Relaxed structures: TiO2

In TiO2, every Ti atom was replaced by Zr, Sn or Hf. Each began in the structure of TiO2, and the atoms and the lattice relaxed within its symmetry.

SnO2 (Pbca), relaxed in PBEsol (Quantum ESPRESSO):
{"group": "Pbca", "cell": {"a": 5.499, "b": 9.655, "c": 5.758}, "sites": [["O", "8c", 0.0315, 0.7348, 0.8786], ["O", "8c", 0.1698, 0.513, 0.6574], ["Sn", "8c", 0.1412, 0.13, 0.8967]]}

HfO2 (Pbca), relaxed in PBEsol (Quantum ESPRESSO):
{"group": "Pbca", "cell": {"a": 5.511, "b": 9.844, "c": 5.736}, "sites": [["Hf", "8c", 0.1453, 0.1297, 0.9022], ["O", "8c", 0.0252, 0.7313, 0.8795], ["O", "8c", 0.1719, 0.5142, 0.6541]]}

HfO2 (Pbca), held on the lattice of TiO2, relaxed in PBEsol (Quantum ESPRESSO):
{"group": "Pbca", "cell": {"a": 5.122, "b": 9.17, "c": 5.441}, "sites": [["Hf", "8c", 0.19, 0.1425, 0.9578], ["O", "8c", 0.0496, 0.7128, 0.2476], ["O", "8c", 0.2059, 0.5511, 0.6234]]}
